Relaxed structures: Ti4CuAl

One point defect at a time was put into Ti4CuAl: Ti vacancy (next to 4 Al and 8 Ti); Al-on-Cu antisite. The perfect cell has 24 atoms. Its lattice was held, and the atoms relaxed.

Ti4CuAl (P4/mmm), relaxed in BEEF-vdW (VASP):
{"group": "P4/mmm", "cell": {"a": 2.898, "c": 11.516}, "sites": [["Al", "1d", 0.5, 0.5, 0.5], ["Cu", "1a", 0, 0, 0], ["Ti", "2g", 0, 0, 0.3271], ["Ti", "2h", 0.5, 0.5, 0.1557]]}

A neutral Ti vacancy (next to 4 Al and 8 Ti) in Ti4CuAl (P4/mmm), 24-atom cell, relaxed in r2SCAN (VASP):
{"group": "I4mm", "cell": {"a": 5.848, "c": 22.382}, "sites": [["Al", "8c", 0.2403, 0.2403, 0.2473], ["Cu", "2a", 0, 0, 0.0022], ["Cu", "2a", 0, 0, 0.5003], ["Cu", "4b", 0, 0.5, 0.0003], ["Ti", "2a", 0, 0, 0.338], ["Ti", "2a", 0, 0, 0.6657], ["Ti", "2a", 0, 0, 0.8348], ["Ti", "4b", 0, 0.5, 0.1647], ["Ti", "4b", 0, 0.5, 0.3344], ["Ti", "8c", 0.2484, 0.2484, 0.9228], ["Ti", "8c", 0.2486, 0.2486, 0.5794]]}

A neutral Ti vacancy (next to 4 Al and 8 Ti) in Ti4CuAl (P4/mmm), 24-atom cell, relaxed in PBEsol (Quantum ESPRESSO):
{"group": "I4mm", "cell": {"a": 5.676, "c": 23.118}, "sites": [["Al", "8c", 0.2447, 0.2447, 0.2477], ["Cu", "2a", 0, 0, 0.0035], ["Cu", "2a", 0, 0, 0.5006], ["Cu", "4b", 0, 0.5, 0.0006], ["Ti", "2a", 0, 0, 0.3377], ["Ti", "2a", 0, 0, 0.6639], ["Ti", "2a", 0, 0, 0.8366], ["Ti", "4b", 0, 0.5, 0.1639], ["Ti", "4b", 0, 0.5, 0.335], ["Ti", "8c", 0.2474, 0.2474, 0.5785], ["Ti", "8c", 0.2488, 0.2488, 0.9229]]}

A neutral Ti vacancy (next to 4 Al and 8 Ti) in Ti4CuAl (P4/mmm), 24-atom cell, relaxed in BEEF-vdW (VASP):
{"group": "I4mm", "cell": {"a": 5.797, "c": 23.032}, "sites": [["Al", "8c", 0.2423, 0.2423, 0.2475], ["Cu", "2a", 0, 0, 0.003], ["Cu", "2a", 0, 0, 0.5007], ["Cu", "4b", 0, 0.5, 0.0007], ["Ti", "2a", 0, 0, 0.337], ["Ti", "2a", 0, 0, 0.6656], ["Ti", "2a", 0, 0, 0.8348], ["Ti", "4b", 0, 0.5, 0.1651], ["Ti", "4b", 0, 0.5, 0.3338], ["Ti", "8c", 0.2476, 0.2476, 0.5806], ["Ti", "8c", 0.2485, 0.2485, 0.9213]]}

A neutral Al-on-Cu antisite in Ti4CuAl (P4/mmm), 24-atom cell, relaxed in r2SCAN (VASP):
{"group": "I4/mmm", "cell": {"a": 5.848, "c": 22.382}, "sites": [["Al", "2a", 0, 0, 0], ["Al", "8f", 0.25, 0.25, 0.25], ["Cu", "2b", 0, 0, 0.5], ["Cu", "4c", 0, 0.5, 0], ["Ti", "4e", 0, 0, 0.1637], ["Ti", "4e", 0, 0, 0.3344], ["Ti", "8g", 0, 0.5, 0.1645], ["Ti", "16m", 0.2461, 0.2461, 0.4214]]}

A neutral Al-on-Cu antisite in Ti4CuAl (P4/mmm), 24-atom cell, relaxed in PBEsol (Quantum ESPRESSO):
{"group": "I4/mmm", "cell": {"a": 5.676, "c": 23.118}, "sites": [["Al", "2a", 0, 0, 0], ["Al", "8f", 0.25, 0.25, 0.25], ["Cu", "2b", 0, 0, 0.5], ["Cu", "4c", 0, 0.5, 0], ["Ti", "4e", 0, 0, 0.1644], ["Ti", "4e", 0, 0, 0.3349], ["Ti", "8g", 0, 0.5, 0.1642], ["Ti", "16m", 0.2469, 0.2469, 0.4216]]}

A neutral Al-on-Cu antisite in Ti4CuAl (P4/mmm), 24-atom cell, relaxed in BEEF-vdW (VASP):
{"group": "I4/mmm", "cell": {"a": 5.797, "c": 23.032}, "sites": [["Al", "2a", 0, 0, 0], ["Al", "8f", 0.25, 0.25, 0.25], ["Cu", "2b", 0, 0, 0.5], ["Cu", "4c", 0, 0.5, 0], ["Ti", "4e", 0, 0, 0.1649], ["Ti", "4e", 0, 0, 0.3344], ["Ti", "8g", 0, 0.5, 0.1647], ["Ti", "16m", 0.2474, 0.2474, 0.4206]]}
